Crystal record: KTl3F4 (Pm)

The starting structure is a calculated one from the Open Quantum Materials Database.

Our DFT code relaxed the cell in r2SCAN, with our DFT code's soft PAW datasets, plane waves to 500 eV, Gaussian smearing of 0.02 eV. That geometry also served for the hybrid HSE06 (VASP). A copy was also relaxed with PBEsol (our DFT code).

Computing times, on virtual CPUs of a shared AMD EPYC server
Method | k-points | One run
r2SCAN (our DFT code) | 4×5×4 | 47 s on 1 CPU
PBEsol (our DFT code) | 4×5×4 | 25 s on 1 CPU
MS0 (VASP) | 4×5×4 | not given
mBJ (VASP) | 4×5×4 | not given
HSE06 (VASP) | 3×3×2 | not given
HISS+SOC (our DFT code) | 3×3×2 | 3.1 min on 2 CPUs
One run is the wall time to compute the 8-atom cell from scratch, at fixed geometry with those k-points, plus any analysis of its bands, orbitals and charges, which differs between methods.

Spin-orbit coupling is left out of the properties listed below, though the crystal holds Tl.

data_KTl3F4
_symmetry_space_group_name_H-M 'Pm'
_symmetry_Int_Tables_number 6
_cell_length_a 5.505
_cell_length_b 5.19
_cell_length_c 5.931
_cell_angle_alpha 90
_cell_angle_beta 91.84
_cell_angle_gamma 90
loop_
_atom_site_label
_atom_site_fract_x
_atom_site_fract_y
_atom_site_fract_z
F1 0.5044 0 0.0779
F2 0.0677 0 0.4491
F3 0.9181 0.5 0.0887
F4 0.4166 0.5 0.3738
K1 0.9965 0 0.0119
Tl1 0.5122 0 0.4907
Tl2 0.9842 0.5 0.4997
Tl3 0.4796 0.5 0.9704

At 0 K, r2SCAN finds no imaginary vibration at the zone centre.

Band gap (eV): r2SCAN gives 3.40, HSE06 gives 3.89, PBEsol gives 2.77
Formation energy (eV/atom): r2SCAN gives −2.122, PBEsol gives −1.907
Volume per atom (Å³): r2SCAN gives 21.17, PBEsol gives 20.64
Mean static permittivity: r2SCAN gives 20.0, PBEsol gives 23.4
Bulk modulus (GPa): PBEsol gives 20

In r2SCAN the gap is nearly direct; the valence edge is mainly Tl s and F p; the conduction edge is mainly Tl p. Local-orbital rev-vdW-DF2 in the program CP2K has no result, as its relaxation didn't settle in 14 steps.